Relaxed structures: Sr2CuO3

In Sr2CuO3, one Sr atom in 10 was replaced by Na, Ba or La. All runs used one cell of 30 atoms, in which the atoms and the lattice relaxed.

Na substituting for Sr in Sr2CuO3 (Immm), 1 in 10, relaxed in r2SCAN:
30
Lattice="7.0202 -3.8914 0 5.2665 1.9481 -6.2612 5.2665 1.9481 6.2612" pbc="T T T"
Sr 10.532 0.003 -4.455
Sr 7.001 -0.021 -4.388
O 5.262 1.945 -4.354
O 3.469 0.022 -1.913
O 7.063 0.04 -1.91
O 10.532 0.003 -1.936
O 14.001 -0.034 -1.91
Sr 8.718 -1.938 -1.847
Sr 5.255 1.916 -1.844
Sr 8.789 1.981 -1.844
Cu 7.025 -3.881 -0.014
O 7.044 -1.941 0.01
O 10.529 -1.946 -0.004
Cu 3.506 -0.01 -0.014
Cu 7.021 -0.002 -0.01
Cu 10.532 0.003 -0.024
Cu 14.043 0.008 -0.01
O 7.022 1.949 0.018
O 14.02 1.947 0.01
O 10.535 1.952 -0.004
Sr 8.797 -1.921 1.873
Sr 12.27 -1.914 1.875
O 3.515 0.004 1.908
O 7.016 0.001 1.907
O 10.532 0.003 1.873
O 14.048 0.005 1.907
Sr 8.794 1.92 1.875
O 5.308 1.928 4.348
Sr 7.079 -0.004 4.415
Na 10.532 0.003 4.465

Na substituting for Sr in Sr2CuO3 (Immm), 1 in 10, relaxed in PBEsol:
30
Lattice="6.9786 -3.8749 0 5.2353 1.94 -6.2107 5.2353 1.94 6.2107" pbc="T T T"
Sr 6.959 -0.021 -4.353
Sr 10.47 0.003 -4.42
O 5.23 1.935 -4.311
O 3.445 0.024 -1.905
O 7.026 0.042 -1.901
O 10.47 0.003 -1.93
O 13.913 -0.036 -1.901
Sr 8.669 -1.93 -1.832
Sr 5.224 1.91 -1.83
Sr 8.736 1.971 -1.83
Cu 6.987 -3.865 -0.013
O 7.009 -1.934 0.015
O 10.467 -1.938 -0.004
Cu 3.482 -0.008 -0.013
Cu 6.984 -0.002 -0.009
Cu 10.47 0.003 -0.027
Cu 13.955 0.008 -0.009
O 6.98 1.94 0.02
O 10.472 1.944 -0.004
O 13.931 1.94 0.015
Sr 8.745 -1.913 1.858
Sr 12.198 -1.906 1.859
O 3.495 0.006 1.899
O 6.975 0.001 1.899
O 10.47 0.003 1.862
O 13.964 0.005 1.899
Sr 8.741 1.912 1.859
O 5.28 1.917 4.306
Sr 7.035 -0.004 4.379
Na 10.47 0.003 4.422

Na substituting for Sr in Sr2CuO3 (Immm), 1 in 10, relaxed in HSE06:
30
Lattice="7.011 -3.9028 0 5.2599 1.9544 -6.259 5.2599 1.9544 6.259" pbc="T T T"
Sr 10.519 0.004 -4.452
Sr 6.991 -0.021 -4.383
O 5.254 1.95 -4.356
O 3.459 0.027 -1.91
O 7.063 0.046 -1.906
O 10.519 0.004 -1.933
O 13.974 -0.038 -1.906
Sr 8.706 -1.945 -1.848
Sr 5.248 1.924 -1.846
Sr 8.778 1.986 -1.846
Cu 7.018 -3.893 -0.014
O 7.041 -1.945 0.01
O 10.517 -1.947 -0.005
Cu 3.499 -0.008 -0.014
Cu 7.017 -0.001 -0.009
Cu 10.519 0.004 -0.026
Cu 14.02 0.008 -0.009
O 7.013 1.955 0.02
O 10.52 1.955 -0.005
O 13.996 1.952 0.01
Sr 8.787 -1.926 1.876
Sr 12.255 -1.918 1.878
O 3.512 0.006 1.903
O 7.01 -0.001 1.902
O 10.519 0.004 1.864
O 14.027 0.008 1.902
Sr 8.782 1.925 1.878
O 5.307 1.929 4.349
Sr 7.072 -0.002 4.411
Na 10.519 0.004 4.463

Ba substituting for Sr in Sr2CuO3 (Immm), 1 in 10, relaxed in r2SCAN:
30
Lattice="7.0842 -3.9483 0 5.313 1.974 -6.3197 5.313 1.974 6.3197" pbc="T T T"
Sr 7.082 0.01 -4.464
Sr 10.626 0 -4.47
O 5.308 1.964 -4.373
O 10.626 0 -1.966
Sr 8.874 -1.969 -1.855
O 14.103 -0.053 -1.932
O 3.485 0.047 -1.943
O 7.15 0.052 -1.932
Sr 12.398 -1.97 -1.849
Sr 8.854 1.969 -1.849
O 7.16 -1.976 0.027
O 10.637 -1.964 -0.001
Cu 0.033 -0.014 0.003
Cu 3.509 0.014 0.003
Cu 7.126 0.008 0.012
Cu 10.626 0 -0.03
Cu 14.126 -0.008 0.012
O 7.084 1.974 0.022
O 10.615 1.963 -0.001
O 14.092 1.976 0.027
Sr 5.324 1.955 1.847
Sr 8.844 1.993 1.847
Sr 8.858 -1.985 1.855
O 3.547 0.01 1.947
O 7.094 -0.004 1.949
O 10.626 0 1.874
O 14.158 0.003 1.949
Ba 10.626 0 4.449
O 5.37 1.927 4.376
Sr 7.065 -0.005 4.465

Ba substituting for Sr in Sr2CuO3 (Immm), 1 in 10, relaxed in PBEsol:
30
Lattice="7.0347 -3.9295 0 5.276 1.9646 -6.2625 5.276 1.9646 6.2625" pbc="T T T"
Sr 7.031 0.01 -4.423
Sr 10.552 0 -4.429
O 5.271 1.956 -4.328
O 10.552 0 -1.955
O 14.007 -0.051 -1.921
O 3.463 0.046 -1.932
O 7.097 0.051 -1.921
Sr 8.811 -1.96 -1.839
Sr 12.311 -1.96 -1.833
Sr 8.793 1.96 -1.833
O 7.109 -1.967 0.027
O 10.563 -1.956 0
Cu 0.033 -0.013 0.003
Cu 3.485 0.013 0.003
Cu 7.075 0.007 0.011
Cu 10.552 0 -0.03
Cu 14.029 -0.007 0.011
O 7.035 1.965 0.021
O 10.541 1.955 0
O 13.995 1.966 0.027
Sr 8.797 -1.975 1.84
Sr 5.287 1.945 1.831
Sr 8.783 1.984 1.831
O 3.522 0.009 1.935
O 7.044 -0.004 1.937
O 10.552 0 1.867
O 14.06 0.003 1.937
O 5.331 1.919 4.331
Sr 7.017 -0.005 4.424
Ba 10.552 0 4.411

Ba substituting for Sr in Sr2CuO3 (Immm), 1 in 10, relaxed in HSE06:
30
Lattice="7.0669 -3.9629 0 5.3001 1.9814 -6.3153 5.3001 1.9814 6.3153" pbc="T T T"
Cu 5.329 1.966 -6.313
Sr 7.067 0.012 -4.462
Sr 10.6 0 -4.463
O 5.295 1.969 -4.371
O 10.6 0 -1.959
Sr 8.853 -1.981 -1.855
Sr 12.37 -1.975 -1.852
O 14.071 -0.052 -1.93
O 3.482 0.049 -1.942
O 7.13 0.052 -1.93
Sr 8.831 1.975 -1.852
O 7.14 -1.977 0.025
O 10.613 -1.957 -0.001
Cu 3.504 0.016 0.003
Cu 7.106 0.009 0.012
Cu 10.6 0 -0.027
Cu 14.094 -0.009 0.012
O 7.067 1.981 0.023
O 10.588 1.957 -0.001
O 14.061 1.976 0.025
Sr 5.311 1.96 1.848
Sr 8.823 2.003 1.848
Sr 8.834 -1.994 1.853
O 3.539 0.012 1.944
O 7.075 -0.002 1.946
O 10.6 0 1.873
O 14.125 0.002 1.946
Ba 10.6 0 4.446
O 5.351 1.933 4.374
Sr 7.047 -0.001 4.46

La substituting for Sr in Sr2CuO3 (Immm), 1 in 10, relaxed in r2SCAN:
30
Lattice="6.9837 -3.9425 0 5.2385 1.9726 -6.3316 5.2385 1.9726 6.3316" pbc="T T T"
Sr 6.999 0.015 -4.497
Sr 10.476 0.002 -4.453
O 12.229 -1.961 -4.358
O 3.549 -0.034 -1.972
O 6.922 -0.049 -1.98
O 10.476 0.002 -1.965
O 14.031 0.052 -1.98
Sr 8.761 -1.97 -1.858
Sr 12.225 -1.952 -1.858
Sr 8.728 1.956 -1.858
O 3.547 -1.97 -0.031
O 6.929 -1.972 -0.031
O 10.47 -1.96 0.006
Cu 3.514 0.01 0.011
Cu 6.961 0.006 0.003
Cu 10.476 0.002 0.02
Cu 13.992 -0.003 0.003
O 6.985 1.973 -0.022
O 10.483 1.963 0.006
Cu 10.455 3.936 0.011
Sr 8.716 -1.984 1.835
Sr 5.245 1.96 1.837
Sr 8.725 1.986 1.837
O 3.486 -0.008 1.974
O 6.985 0.001 1.973
O 13.968 0.002 1.973
O 10.476 0.002 2.065
O 12.166 -1.936 4.36
Sr 6.953 0.001 4.474
La 10.476 0.002 4.479

La substituting for Sr in Sr2CuO3 (Immm), 1 in 10, relaxed in PBEsol:
30
Lattice="6.9359 -3.9261 0 5.2027 1.9645 -6.2705 5.2027 1.9645 6.2705" pbc="T T T"
Sr 6.951 0.016 -4.454
Sr 10.405 0.002 -4.409
O 12.145 -1.952 -4.311
O 6.872 -0.05 -1.966
O 3.526 -0.035 -1.958
O 13.937 0.054 -1.966
O 10.405 0.002 -1.946
Sr 8.699 -1.962 -1.839
Sr 12.141 -1.946 -1.839
Sr 8.669 1.95 -1.839
O 3.523 -1.962 -0.032
O 6.881 -1.964 -0.032
O 10.399 -1.953 0.006
Cu 3.494 0.009 0.009
Cu 6.91 0.005 0.002
Cu 10.405 0.002 0.023
Cu 13.9 -0.002 0.002
Cu 17.316 -0.005 0.009
O 6.937 1.965 -0.022
O 10.411 1.956 0.006
Sr 8.656 -1.977 1.817
Sr 5.209 1.952 1.82
Sr 8.665 1.977 1.82
O 3.462 -0.009 1.959
O 6.936 0 1.959
O 10.405 0.002 2.045
O 13.873 0.003 1.959
O 12.08 -1.926 4.313
Sr 6.908 0.001 4.431
La 10.405 0.002 4.436

La substituting for Sr in Sr2CuO3 (Immm), 1 in 10, relaxed in HSE06:
30
Lattice="6.9694 -3.9541 0 5.2284 1.9795 -6.3291 5.2284 1.9795 6.3291" pbc="T T T"
Sr 6.983 0.016 -4.492
Sr 10.456 0.003 -4.451
O 12.207 -1.962 -4.355
O 6.9 -0.057 -1.978
O 3.547 -0.041 -1.971
O 10.456 0.003 -1.972
O 14.012 0.063 -1.978
Sr 8.746 -1.971 -1.861
Sr 12.198 -1.96 -1.858
Sr 8.713 1.965 -1.858
O 3.544 -1.973 -0.032
O 6.911 -1.981 -0.032
O 10.445 -1.972 0.006
Cu 3.506 0.008 0.01
Cu 6.946 0.005 0.001
Cu 10.456 0.003 0.022
Cu 13.965 0.001 0.001
Cu 17.405 -0.002 0.01
O 6.971 1.98 -0.026
O 10.466 1.978 0.006
Sr 8.7 -1.989 1.837
Sr 5.234 1.968 1.837
Sr 8.708 1.992 1.837
O 3.476 -0.011 1.974
O 6.97 0.002 1.971
O 13.942 0.004 1.971
O 10.456 0.003 2.081
O 12.136 -1.933 4.358
Sr 6.937 -0.003 4.468
La 10.456 0.003 4.474
